Crystal record: TaNb2WS8 (P-6m2)

The starting structure is that of WS2 (P6_3/mmc), with 1/2 of the W replaced by Nb and 1/4 of the W replaced by Ta in one ordered arrangement.

How was it computed?
Structure relaxed by r2SCAN+rVV10 in the program VASP. Also run on that structure: the hybrid HSE06 (VASP).

Computing times, on virtual CPUs of a shared Intel Xeon server
Method | k-points | One run
r2SCAN+rVV10 (VASP) | 11×11×1 | not given
r2SCAN-L (VASP) | 11×11×1 | not given
MS2 (VASP) | 11×11×1 | not given
HSE06 (VASP) | 10×10×1 | not given
PBEsol+DMFT (w2dynamics) | 12×12×2 | 16 min on 8 CPUs
One run is the wall time to compute the 12-atom cell from scratch, at fixed geometry with those k-points, plus any analysis of its bands, orbitals and charges, which differs between methods. HSE06 (VASP) takes its exact exchange from every second k-point along each axis. DMFT's k-points and times are for primitive cells, which can have fewer atoms, and one run covers its bands and all the iterations of its loop.

The formation energy's elemental references include the S8 molecule. HSE06 tends to make a metal's bands too wide and its moments too large, so a GGA is often nearer to measurement. The density of states is a broadened average over interpolated bands, and can be 20% or more from the value at the Fermi level itself.

Where are the atoms?
The crystal is hexagonal, P-6m2 (No. 187), with a = 3.293 Å, c = 24.667 Å. Its sites are S 2h (1/3, 2/3, 0.0634), 2i (2/3, 1/3, 0.3144), 2i (2/3, 1/3, 0.1873), 2h (1/3, 2/3, 0.4383); Nb 2h (1/3, 2/3, 0.2507); Ta 1e (2/3, 1/3, 0); W 1f (2/3, 1/3, 1/2).

What does the calculation predict?
Property | r2SCAN+rVV10 | HSE06
Formation energy (eV/atom) | −1.183 | n/a
Volume per atom (Å³) | 19.30 | n/a
Density of states within 0.4 eV of E_F (states/eV per atom) | 0.51 | 0.43

It has no band gap in r2SCAN+rVV10, and the states at the Fermi level are mainly Nb d, Ta d and S p. It has none in HSE06 either. The tight-binding model GFN1-xTB disagrees on the volume per atom, giving 16.64 Å³. Dynamical mean-field theory (PBEsol+DMFT in w2dynamics; U = 3 eV and J = 0.48 eV on Nb d; a static U of 3 eV on S p) describes the paramagnet at 600 K. Such results depend on U and J, and some true Mott insulators stay metals. The paramagnet is a Fermi liquid. It has a mass enhancement of 1.1 and no large unscreened d moment.